Computed properties of Co3Bi2Te2 (C2/m)

This crystal was modelled from Ni3Bi2S2 (C2/m) by replacing Ni by Co, then replacing S by Te.

PBE: plane-wave DFT (VASP), gave the structure
MACE-MPA-0: machine-learned potential, relaxed for itself

Computing times, on virtual CPUs of a shared server
Method | k-points | One run
PBE (VASP) | 6×6×5 | 5.4 min on 16 CPUs
MACE-MPA-0 | n/a | under 1 s on 1 CPU
One run is the wall time to compute the 14-atom cell from scratch, at fixed geometry with those k-points, plus any analysis of its bands, orbitals and charges, which differs between methods.

The density of states is a broadened average over interpolated bands, and can be 20% or more from the value at the Fermi level itself. The spins were started parallel, and another order may lie lower.

The crystal is monoclinic (C2/m). Its primitive cell in fractional coordinates:
a, b, c = 6.887, 6.887, 8.943 Å; α, β, γ = 119.31°, 119.31°, 73.9°
Te 0.755 0.2905 0.2971
Te 0.7095 0.245 0.7029
Te 0.245 0.7095 0.7029
Te 0.2905 0.755 0.2971
Co 0.0557 0.0557 0.8487
Co 0.9443 0.9443 0.1513
Co 0 0.5 0
Co 0.7602 0.2398 0
Co 0.5 0 0
Co 0.2398 0.7602 0
Bi 0.7119 0.7119 0.1731
Bi 0.2257 0.2257 0.212
Bi 0.7743 0.7743 0.788
Bi 0.2881 0.2881 0.8269

Property | Method and value
Formation energy (eV/atom) | PBE gives −0.023, MACE-MPA-0 gives −0.028
Spin moment per atom (μB) | PBE gives 0.20
Volume per atom (Å³) | PBE gives 23.01, MACE-MPA-0 gives 22.89
Bulk modulus (GPa) | MACE-MPA-0 gives 32
Density of states within 0.4 eV of E_F (states/eV per atom) | PBE gives 0.88

It has no band gap in PBE, and the states at the Fermi level are mainly Co d.

At 0 K, MACE-MPA-0 finds no imaginary vibration in a supercell of 56 atoms.